Orthorhombic VTaGe4 from first principles

VTaGe4 was modelled from VMoGe4 (Pmc21; itself made from MoGe2 by substitution) by replacing Mo by Ta.

Method
We optimised the atoms and lattice with plane-wave r2SCAN in VASP, keeping the symmetry. For comparison we relaxed it with PBEsol (Quantum ESPRESSO) and the machine-learned potential PET-OMat-S.

Computing times, on virtual CPUs of a shared server
Method | k-points | One run
r2SCAN (VASP) | 10×4×5 | not given
r2SCAN (GPAW) | 10×4×5 | 4.3 min on 8 CPUs
PBEsol (Quantum ESPRESSO) | 10×4×5 | not given
rSCAN (GPAW) | 10×4×5 | 3.7 min on 8 CPUs
PET-OMat-S | n/a | under 1 s on 1 CPU
One run is the wall time to compute the 12-atom cell from scratch, at fixed geometry with those k-points, plus any analysis of its bands, orbitals and charges, which differs between methods.

The density of states is a broadened average over interpolated bands, and can be 20% or more from the value at the Fermi level itself.

Properties
Property | Method and value
Formation energy (eV/atom) | r2SCAN gives −0.112, PBEsol gives −0.208, PET-OMat-S gives −0.146
Volume per atom (Å³) | r2SCAN gives 16.03, PBEsol gives 15.78, PET-OMat-S gives 16.41
Bulk modulus (GPa) | PET-OMat-S gives 137
Density of states within 0.4 eV of E_F (states/eV per atom) | r2SCAN gives 0.54, PBEsol gives 0.57

It has no band gap in r2SCAN, and the states at the Fermi level are mainly V d and Ta d.

Stability
At 0 K, PET-OMat-S finds no imaginary vibration in a supercell of 24 atoms.

Structure
The crystal is orthorhombic (Pmc21). Its primitive cell in POSCAR format:
VTaGe4
1.0
3.4516 0 0
0 8.7302 0
0 0 6.3819
V Ge Ta
2 8 2
Direct
0 0.9219 0.2524
0 0.0781 0.7524
0.5 0.1095 0.0712
0 0.3774 0.9237
0.5 0.8905 0.5712
0 0.6226 0.4237
0 0.197 0.3699
0.5 0.284 0.6353
0 0.803 0.8699
0.5 0.716 0.1353
0.5 0.5792 0.7475
0.5 0.4208 0.2475